Relaxed structures: Rh4CuNiAl6

In Rh4CuNiAl6, every Cu atom was replaced by Co, Ag or Pt. Each began in the structure of Rh4CuNiAl6, and the atoms and the lattice relaxed within its symmetry.

Rh4CuNiAl6 (C2/m), relaxed in PBEsol (our DFT code):
{"group": "C2/m", "cell": {"a": 8.404, "b": 5.866, "c": 6.767, "beta": 111.47}, "sites": [["Al", "4e", 0.25, 0.25, 0], ["Al", "8j", 0.0788, 0.2475, 0.3312], ["Cu", "2b", 0, 0.5, 0], ["Ni", "2a", 0, 0, 0], ["Rh", "4i", 0.1723, 0.5, 0.668], ["Rh", "4i", 0.1731, 0, 0.6723]]}

Rh4CuNiAl6 (C2/m), relaxed in SOGGA11 (VASP):
{"group": "C2/m", "cell": {"a": 8.526, "b": 5.914, "c": 6.877, "beta": 111.33}, "sites": [["Al", "4e", 0.25, 0.25, 0], ["Al", "8j", 0.0804, 0.2476, 0.3378], ["Cu", "2b", 0, 0.5, 0], ["Ni", "2a", 0, 0, 0], ["Rh", "4i", 0.1731, 0.5, 0.6701], ["Rh", "4i", 0.1737, 0, 0.6757]]}

Rh4CuNiAl6 (C2/m), relaxed in HSE06 (our DFT code):
{"group": "C2/m", "cell": {"a": 8.451, "b": 5.825, "c": 6.882, "beta": 113.16}, "sites": [["Al", "4e", 0.25, 0.25, 0], ["Al", "8j", 0.0776, 0.246, 0.3348], ["Cu", "2b", 0, 0.5, 0], ["Ni", "2a", 0, 0, 0], ["Rh", "4i", 0.1744, 0.5, 0.6691], ["Rh", "4i", 0.1773, 0, 0.6725]]}

Rh4CoNiAl6 (C2/m), relaxed in PBEsol (our DFT code):
{"group": "C2/m", "cell": {"a": 8.269, "b": 5.937, "c": 6.522, "beta": 108.49}, "sites": [["Al", "4e", 0.25, 0.25, 0], ["Al", "8j", 0.0806, 0.2514, 0.3228], ["Co", "2b", 0, 0.5, 0], ["Ni", "2a", 0, 0, 0], ["Rh", "4i", 0.1671, 0, 0.6668], ["Rh", "4i", 0.1671, 0.5, 0.6698]]}

Rh4CoNiAl6 (C2/m), relaxed in SOGGA11 (VASP):
{"group": "C2/m", "cell": {"a": 8.4, "b": 5.964, "c": 6.647, "beta": 108.79}, "sites": [["Al", "4e", 0.25, 0.25, 0], ["Al", "8j", 0.0817, 0.2516, 0.328], ["Co", "2b", 0, 0.5, 0], ["Ni", "2a", 0, 0, 0], ["Rh", "4i", 0.1675, 0.5, 0.6718], ["Rh", "4i", 0.168, 0, 0.6674]]}

Rh4NiAgAl6 (C2/m), relaxed in PBEsol (our DFT code):
{"group": "C2/m", "cell": {"a": 8.536, "b": 5.887, "c": 6.904, "beta": 112.23}, "sites": [["Ag", "2b", 0, 0.5, 0], ["Al", "4e", 0.25, 0.25, 0], ["Al", "8j", 0.0804, 0.2422, 0.3408], ["Ni", "2a", 0, 0, 0], ["Rh", "4i", 0.1731, 0.5, 0.6697], ["Rh", "4i", 0.1739, 0, 0.6726]]}

Rh4NiAgAl6 (C2/m), relaxed in SOGGA11 (VASP):
{"group": "C2/m", "cell": {"a": 8.654, "b": 5.931, "c": 6.987, "beta": 111.66}, "sites": [["Ag", "2b", 0, 0.5, 0], ["Al", "4e", 0.25, 0.25, 0], ["Al", "8j", 0.0821, 0.2432, 0.3462], ["Ni", "2a", 0, 0, 0], ["Rh", "4i", 0.1729, 0, 0.6765], ["Rh", "4i", 0.1741, 0.5, 0.6708]]}

Rh4NiPtAl6 (C2/m), relaxed in PBEsol (our DFT code):
{"group": "C2/m", "cell": {"a": 8.539, "b": 5.815, "c": 6.923, "beta": 113.16}, "sites": [["Al", "4e", 0.25, 0.25, 0], ["Al", "8j", 0.0797, 0.2456, 0.3346], ["Ni", "2a", 0, 0, 0], ["Pt", "2b", 0, 0.5, 0], ["Rh", "4i", 0.1709, 0, 0.6679], ["Rh", "4i", 0.1729, 0.5, 0.6683]]}

Rh4NiPtAl6 (C2/m), relaxed in SOGGA11 (VASP):
{"group": "C2/m", "cell": {"a": 8.635, "b": 5.86, "c": 7.009, "beta": 113.39}, "sites": [["Al", "4e", 0.25, 0.25, 0], ["Al", "8j", 0.08, 0.2482, 0.3371], ["Ni", "2a", 0, 0, 0], ["Pt", "2b", 0, 0.5, 0], ["Rh", "4i", 0.1699, 0, 0.6704], ["Rh", "4i", 0.1749, 0.5, 0.6676]]}

Rh4NiPtAl6 (C2/m), relaxed in HSE06 (our DFT code):
{"group": "C2/m", "cell": {"a": 8.544, "b": 5.804, "c": 6.934, "beta": 113.3}, "sites": [["Al", "4e", 0.25, 0.25, 0], ["Al", "8j", 0.0796, 0.2457, 0.3356], ["Ni", "2a", 0, 0, 0], ["Pt", "2b", 0, 0.5, 0], ["Rh", "4i", 0.1713, 0, 0.6674], ["Rh", "4i", 0.1735, 0.5, 0.6686]]}
